Relaxed structures: Pb3Si2C

Films of Pb3Si2C with (100) faces were cut to different thicknesses. Each has the bulk's composition, and bare surfaces. Indices refer to the conventional cell of the ordered crystal (I-4m2). On the cubic axes of the simpler crystal in which C and Si aren't told apart, (100) is of the type {110}. The in-plane lattice was held at the bulk's, and all atoms relaxed.

Pb3Si2C (I-4m2), relaxed in r2SCAN+rVV10:
{"group": "I-4m2", "cell": {"a": 4.162, "c": 17.791}, "sites": [["C", "2a", 0, 0, 0], ["Pb", "2c", 0, 0.5, 0.25], ["Pb", "4f", 0, 0.5, 0.5682], ["Si", "4e", 0, 0, 0.3403]]}

The (100) surface of Pb3Si2C (I-4m2), 4.1 Å film, relaxed in LDA:
12
Lattice="4.1166 0 0 0 17.6892 0 0 0 15.0589" pbc="T T F"
Si 2.058 14.32 5.22
Si 2.058 3.852 5.93
Pb 0 15.829 5.913
C 0 0.269 6.081
Pb 2.058 1.227 6.234
Pb 0 4.304 7.51
Pb 2.058 13.149 7.549
Pb 0 10.072 8.825
C 2.058 9.114 8.978
Pb 2.058 6.984 9.146
Si 0 12.697 9.129
Si 0 5.475 9.838

The (100) surface of Pb3Si2C (I-4m2), 4.1 Å film, relaxed in r2SCAN+rVV10:
12
Lattice="4.164 0 0 0 17.7827 0 0 0 15.0589" pbc="T T F"
Si 2.082 14.359 5.222
Pb 0 15.903 5.838
C 0 0.277 5.861
Si 2.082 3.903 5.88
Pb 2.082 1.246 6.093
Pb 0 4.323 7.471
Pb 2.082 13.214 7.588
Pb 0 10.137 8.966
Pb 2.082 7.012 9.221
C 2.082 9.169 9.198
Si 0 12.795 9.179
Si 0 5.468 9.837

The (100) surface of Pb3Si2C (I-4m2), 6.2 Å film, relaxed in LDA:
18
Lattice="4.1166 0 0 0 17.6892 0 0 0 17.1179" pbc="T T F"
Si 2.058 1.745 5.869
Si 2.058 15.06 5.944
Pb 0 3.334 6.368
Pb 0 16.626 6.65
Pb 0 10.706 6.777
C 2.058 9.949 7.926
C 0 0.116 8.559
Pb 2.058 1.308 8.559
Si 0 4.854 8.559
Pb 2.058 6.548 8.559
Si 0 12.727 8.559
Pb 2.058 14.387 8.559
C 2.058 9.949 9.192
Pb 0 10.706 10.341
Pb 0 16.626 10.468
Pb 0 3.334 10.75
Si 2.058 1.745 11.249
Si 2.058 15.06 11.174

The (100) surface of Pb3Si2C (I-4m2), 6.2 Å film, relaxed in r2SCAN+rVV10:
18
Lattice="4.164 0 0 0 17.7827 0 0 0 17.1179" pbc="T T F"
Si 2.082 1.902 5.857
Si 2.082 15.082 5.927
Pb 0 3.421 6.396
Pb 0 10.744 6.707
Pb 0 16.608 6.669
C 2.082 10.002 7.928
C 0 0.072 8.559
Pb 2.082 1.299 8.559
Si 0 5 8.559
Pb 2.082 6.641 8.559
Si 0 12.712 8.559
Pb 2.082 14.356 8.559
C 2.082 10.002 9.19
Pb 0 10.744 10.41
Pb 0 16.608 10.448
Pb 0 3.421 10.722
Si 2.082 15.082 11.191
Si 2.082 1.902 11.261
